Relaxed structures: Ag2PbHfO4

In Ag2PbHfO4, every Ag atom was replaced by K, In or Au. Each began in the structure of Ag2PbHfO4, and the atoms and the lattice relaxed within its symmetry.

Au2PbHfO4 (P-3m1), held on the lattice of Ag2PbHfO4, relaxed in PBEsol:
{"group": "P-3m1", "cell": {"a": 3.438, "c": 12.495}, "sites": [["Au", "2d", "1/3", "2/3", 0.2693], ["Hf", "1b", 0, 0, 0.5], ["O", "2d", "1/3", "2/3", 0.1134], ["O", "2d", "1/3", "2/3", 0.4366], ["Pb", "1a", 0, 0, 0]]}
